SrPd2Sb (Pnma)

The starting structure is a calculated one from the Alexandria database (agm005599369).

Method
The geometry is from r2SCAN (our DFT code, 500 eV cutoff) under symmetry constraints. Single-point runs followed with the hybrid HSE06 (our DFT code). Values from PBEsol (our DFT code) and the machine-learned potential PET-MAD-S 1.6 follow a separate relaxation.

Computing times, on virtual CPUs of a shared Intel Xeon server
Method | k-points | One run
r2SCAN (our DFT code) | 4×4×5 | 1.9 min on 2 CPUs
r2SCAN (VASP) | 4×4×5 | not given
PBEsol (our DFT code) | 4×4×5 | 2.3 min on 1 CPU
OFR2 (VASP) | 4×4×5 | not given
r2SCAN+SOC (our DFT code) | 4×4×5 | 2.1 min on 6 CPUs
MS-PBEl (VASP) | 4×4×5 | not given
HSE06 (our DFT code) | 4×4×5 | 1.9 min on 8 CPUs
PET-MAD-S 1.6 | n/a | under 1 s on 1 CPU
One run is the wall time to compute the 16-atom cell from scratch, at fixed geometry with those k-points, plus any analysis of its bands, orbitals and charges, which differs between methods.

HSE06 tends to make a metal's bands too wide and its moments too large, so a GGA is often nearer to measurement. The density of states is a broadened average over interpolated bands, and can be 20% or more from the value at the Fermi level itself.

Structure
data_SrPd2Sb
_symmetry_space_group_name_H-M 'Pnma'
_symmetry_Int_Tables_number 62
_cell_length_a 7.847
_cell_length_b 7.128
_cell_length_c 6.45
_cell_angle_alpha 90
_cell_angle_beta 90
_cell_angle_gamma 90
loop_
_atom_site_label
_atom_site_fract_x
_atom_site_fract_y
_atom_site_fract_z
Sr1 0.4812 0.25 0.3412
Pd1 0.1674 0.5531 0.4237
Sb1 0.1341 0.25 0.6618

Properties
Formation energy (eV/atom): r2SCAN gives −0.846, PBEsol gives −0.780, PET-MAD-S 1.6 gives −0.839
Volume per atom (Å³): r2SCAN gives 22.55, PBEsol gives 21.86, PET-MAD-S 1.6 gives 22.49
Bulk modulus (GPa): PBEsol gives 84, PET-MAD-S 1.6 gives 82
Density of states within 0.4 eV of E_F (states/eV per atom): r2SCAN gives 0.30, HSE06 gives 0.24, PBEsol gives 0.33
Shear modulus (GPa): PBEsol gives 28, PET-MAD-S 1.6 gives 26
Debye temperature from elasticity (K): PBEsol gives 225, PET-MAD-S 1.6 gives 218
Highest phonon at Γ (cm⁻¹): PBEsol gives 213, PET-MAD-S 1.6 gives 196

It has no band gap in r2SCAN. It has none in HSE06 either.

Stability
At 0 K, PBEsol finds it unstable, with imaginary vibration at the zone centre (down to 45i cm⁻¹).